Relaxed structures: CdHg3SeTe3

In CdHg3SeTe3, every Hg atom was replaced by Be, Mg or Zn. Each began in the structure of CdHg3SeTe3, and the atoms and the lattice relaxed within its symmetry.

CdHg3SeTe3 (Amm2), relaxed in PBEsol+D3(BJ) (our DFT code):
{"group": "Amm2", "cell": {"a": 4.477, "b": 8.966, "c": 12.654}, "sites": [["Cd", "2b", 0.5, 0, 0.0118], ["Hg", "2b", 0.5, 0, 0.4967], ["Hg", "4d", 0, 0.2416, 0.2458], ["Se", "2a", 0, 0, 0.1244], ["Te", "2a", 0, 0, 0.6247], ["Te", "4e", 0.5, 0.2455, 0.8754]]}

CdHg3SeTe3 (Amm2), relaxed in r2SCAN+SOC (our DFT code):
{"group": "Amm2", "cell": {"a": 4.564, "b": 9.135, "c": 12.898}, "sites": [["Cd", "2b", 0.5, 0, 0.0118], ["Hg", "2b", 0.5, 0, 0.4971], ["Hg", "4d", 0, 0.2421, 0.246], ["Se", "2a", 0, 0, 0.1248], ["Te", "2a", 0, 0, 0.6244], ["Te", "4e", 0.5, 0.247, 0.875]]}

CdHg3SeTe3 (Amm2), relaxed in mBEEF (VASP):
{"group": "Amm2", "cell": {"a": 4.558, "b": 9.121, "c": 12.904}, "sites": [["Cd", "2b", 0.5, 0, 0.0108], ["Hg", "2b", 0.5, 0, 0.497], ["Hg", "4d", 0, 0.246, 0.2471], ["Se", "2a", 0, 0, 0.126], ["Te", "2a", 0, 0, 0.6233], ["Te", "4e", 0.5, 0.2489, 0.8743]]}

CdHg3SeTe3 (Amm2), relaxed in HSE03 (VASP):
{"group": "Amm2", "cell": {"a": 4.579, "b": 9.158, "c": 12.981}, "sites": [["Cd", "2b", 0.5, 0, 0.011], ["Hg", "2b", 0.5, 0, 0.4975], ["Hg", "4d", 0, 0.2425, 0.2463], ["Se", "2a", 0, 0, 0.1247], ["Te", "2a", 0, 0, 0.6244], ["Te", "4e", 0.5, 0.2473, 0.875]]}

CdHg3SeTe3 (Amm2), relaxed in HSE06 (VASP):
{"group": "Amm2", "cell": {"a": 4.587, "b": 9.104, "c": 12.918}, "sites": [["Cd", "2b", 0.5, 0, 0.0118], ["Hg", "2b", 0.5, 0, 0.4972], ["Hg", "4d", 0, 0.2442, 0.2469], ["Se", "2a", 0, 0, 0.1252], ["Te", "2a", 0, 0, 0.6229], ["Te", "4e", 0.5, 0.2464, 0.8745]]}

CdHg3SeTe3 (Amm2), relaxed in LDA (CP2K):
{"group": "Amm2", "cell": {"a": 4.502, "b": 9.021, "c": 12.742}, "sites": [["Cd", "2b", 0.5, 0, 0.0107], ["Hg", "2b", 0.5, 0, 0.4978], ["Hg", "4d", 0, 0.2404, 0.2456], ["Se", "2a", 0, 0, 0.1241], ["Te", "2a", 0, 0, 0.6255], ["Te", "4e", 0.5, 0.2468, 0.8753]]}

CdBe3SeTe3 (Amm2), relaxed in PBEsol (VASP):
{"group": "Amm2", "cell": {"a": 4.039, "b": 8.084, "c": 11.546}, "sites": [["Be", "2b", 0.5, 0, 0.4987], ["Be", "4d", 0, 0.2385, 0.2457], ["Cd", "2b", 0.5, 0, 0.0078], ["Se", "2a", 0, 0, 0.1487], ["Te", "2a", 0, 0, 0.6237], ["Te", "4e", 0.5, 0.232, 0.3648]]}

CdBe3SeTe3 (Amm2), relaxed in PBEsol+D3(BJ) (our DFT code):
{"group": "Amm2", "cell": {"a": 3.983, "b": 7.978, "c": 11.402}, "sites": [["Be", "2b", 0.5, 0, 0.4986], ["Be", "4d", 0, 0.2398, 0.2455], ["Cd", "2b", 0.5, 0, 0.0083], ["Se", "2a", 0, 0, 0.1493], ["Te", "2a", 0, 0, 0.6235], ["Te", "4e", 0.5, 0.2323, 0.3646]]}

CdBe3SeTe3 (Amm2), relaxed in r2SCAN+SOC (our DFT code):
{"group": "Amm2", "cell": {"a": 4.07, "b": 8.148, "c": 11.649}, "sites": [["Be", "2b", 0.5, 0, 0.4982], ["Be", "4d", 0, 0.237, 0.2459], ["Cd", "2b", 0.5, 0, 0.0081], ["Se", "2a", 0, 0, 0.1483], ["Te", "2a", 0, 0, 0.6234], ["Te", "4e", 0.5, 0.2325, 0.365]]}

CdBe3SeTe3 (Amm2), relaxed in mBEEF (VASP):
{"group": "Amm2", "cell": {"a": 4.059, "b": 8.128, "c": 11.627}, "sites": [["Be", "2b", 0.5, 0, 0.4985], ["Be", "4d", 0, 0.2366, 0.2463], ["Cd", "2b", 0.5, 0, 0.0065], ["Se", "2a", 0, 0, 0.1486], ["Te", "2a", 0, 0, 0.6236], ["Te", "4e", 0.5, 0.2316, 0.3651]]}

CdBe3SeTe3 (Amm2), relaxed in HSE03 (VASP):
{"group": "Amm2", "cell": {"a": 4.061, "b": 8.13, "c": 11.629}, "sites": [["Be", "2b", 0.5, 0, 0.4984], ["Be", "4d", 0, 0.2372, 0.246], ["Cd", "2b", 0.5, 0, 0.0078], ["Se", "2a", 0, 0, 0.1489], ["Te", "2a", 0, 0, 0.6235], ["Te", "4e", 0.5, 0.2317, 0.3647]]}

CdBe3SeTe3 (Amm2), relaxed in HSE06 (VASP):
{"group": "Amm2", "cell": {"a": 4.057, "b": 8.122, "c": 11.619}, "sites": [["Be", "2b", 0.5, 0, 0.4983], ["Be", "4d", 0, 0.2372, 0.246], ["Cd", "2b", 0.5, 0, 0.0078], ["Se", "2a", 0, 0, 0.1489], ["Te", "2a", 0, 0, 0.6235], ["Te", "4e", 0.5, 0.2318, 0.3648]]}

CdMg3SeTe3 (Amm2), relaxed in PBEsol+D3(BJ) (our DFT code):
{"group": "Amm2", "cell": {"a": 4.431, "b": 8.879, "c": 12.45}, "sites": [["Cd", "2b", 0.5, 0, 0.006], ["Mg", "2b", 0.5, 0, 0.503], ["Mg", "4d", 0, 0.2355, 0.2441], ["Se", "2a", 0, 0, 0.1249], ["Te", "2a", 0, 0, 0.6301], ["Te", "4e", 0.5, 0.2475, 0.3739]]}

CdMg3SeTe3 (Amm2), relaxed in r2SCAN+SOC (our DFT code):
{"group": "Amm2", "cell": {"a": 4.514, "b": 9.013, "c": 12.698}, "sites": [["Cd", "2b", 0.5, 0, 0.007], ["Mg", "2b", 0.5, 0, 0.502], ["Mg", "4d", 0, 0.237, 0.2444], ["Se", "2a", 0, 0, 0.1274], ["Te", "2a", 0, 0, 0.628], ["Te", "4e", 0.5, 0.2474, 0.3734]]}

CdMg3SeTe3 (Amm2), relaxed in mBEEF (VASP):
{"group": "Amm2", "cell": {"a": 4.521, "b": 9.003, "c": 12.717}, "sites": [["Cd", "2b", 0.5, 0, 0.0062], ["Mg", "2b", 0.5, 0, 0.5019], ["Mg", "4d", 0, 0.2376, 0.2447], ["Se", "2a", 0, 0, 0.129], ["Te", "2a", 0, 0, 0.6274], ["Te", "4e", 0.5, 0.2468, 0.3731]]}

CdMg3SeTe3 (Amm2), relaxed in HSE03 (VASP):
{"group": "Amm2", "cell": {"a": 4.515, "b": 9.015, "c": 12.709}, "sites": [["Cd", "2b", 0.5, 0, 0.0067], ["Mg", "2b", 0.5, 0, 0.5021], ["Mg", "4d", 0, 0.2368, 0.2445], ["Se", "2a", 0, 0, 0.1276], ["Te", "2a", 0, 0, 0.6281], ["Te", "4e", 0.5, 0.2469, 0.3732]]}

CdZn3SeTe3 (Amm2), relaxed in r2SCAN (our DFT code):
{"group": "Amm2", "cell": {"a": 4.331, "b": 8.633, "c": 12.246}, "sites": [["Cd", "2b", 0.5, 0, 0.0093], ["Se", "2a", 0, 0, 0.1358], ["Te", "2a", 0, 0, 0.6247], ["Te", "4e", 0.5, 0.242, 0.3696], ["Zn", "2b", 0.5, 0, 0.4996], ["Zn", "4d", 0, 0.2412, 0.2458]]}

CdZn3SeTe3 (Amm2), relaxed in PBEsol (VASP):
{"group": "Amm2", "cell": {"a": 4.3, "b": 8.573, "c": 12.146}, "sites": [["Cd", "2b", 0.5, 0, 0.0087], ["Se", "2a", 0, 0, 0.1354], ["Te", "2a", 0, 0, 0.625], ["Te", "4e", 0.5, 0.2418, 0.3696], ["Zn", "2b", 0.5, 0, 0.5], ["Zn", "4d", 0, 0.2413, 0.2458]]}

CdZn3SeTe3 (Amm2), relaxed in PBEsol+D3(BJ) (our DFT code):
{"group": "Amm2", "cell": {"a": 4.246, "b": 8.465, "c": 11.995}, "sites": [["Cd", "2b", 0.5, 0, 0.0092], ["Se", "2a", 0, 0, 0.1357], ["Te", "2a", 0, 0, 0.6249], ["Te", "4e", 0.5, 0.2423, 0.3696], ["Zn", "2b", 0.5, 0, 0.4999], ["Zn", "4d", 0, 0.2419, 0.2456]]}

CdZn3SeTe3 (Amm2), relaxed in r2SCAN+SOC (our DFT code):
{"group": "Amm2", "cell": {"a": 4.332, "b": 8.634, "c": 12.248}, "sites": [["Cd", "2b", 0.5, 0, 0.0093], ["Se", "2a", 0, 0, 0.1358], ["Te", "2a", 0, 0, 0.6247], ["Te", "4e", 0.5, 0.242, 0.3696], ["Zn", "2b", 0.5, 0, 0.4996], ["Zn", "4d", 0, 0.2411, 0.2457]]}

CdZn3SeTe3 (Amm2), relaxed in HSE03 (VASP):
{"group": "Amm2", "cell": {"a": 4.352, "b": 8.675, "c": 12.308}, "sites": [["Cd", "2b", 0.5, 0, 0.0088], ["Se", "2a", 0, 0, 0.1349], ["Te", "2a", 0, 0, 0.625], ["Te", "4e", 0.5, 0.2421, 0.3698], ["Zn", "2b", 0.5, 0, 0.5], ["Zn", "4d", 0, 0.2407, 0.2458]]}

CdZn3SeTe3 (Amm2), relaxed in LDA (CP2K):
{"group": "Amm2", "cell": {"a": 4.266, "b": 8.51, "c": 12.057}, "sites": [["Cd", "2b", 0.5, 0, 0.0089], ["Se", "2a", 0, 0, 0.1358], ["Te", "2a", 0, 0, 0.625], ["Te", "4e", 0.5, 0.2416, 0.3695], ["Zn", "2b", 0.5, 0, 0.5], ["Zn", "4d", 0, 0.2415, 0.2456]]}
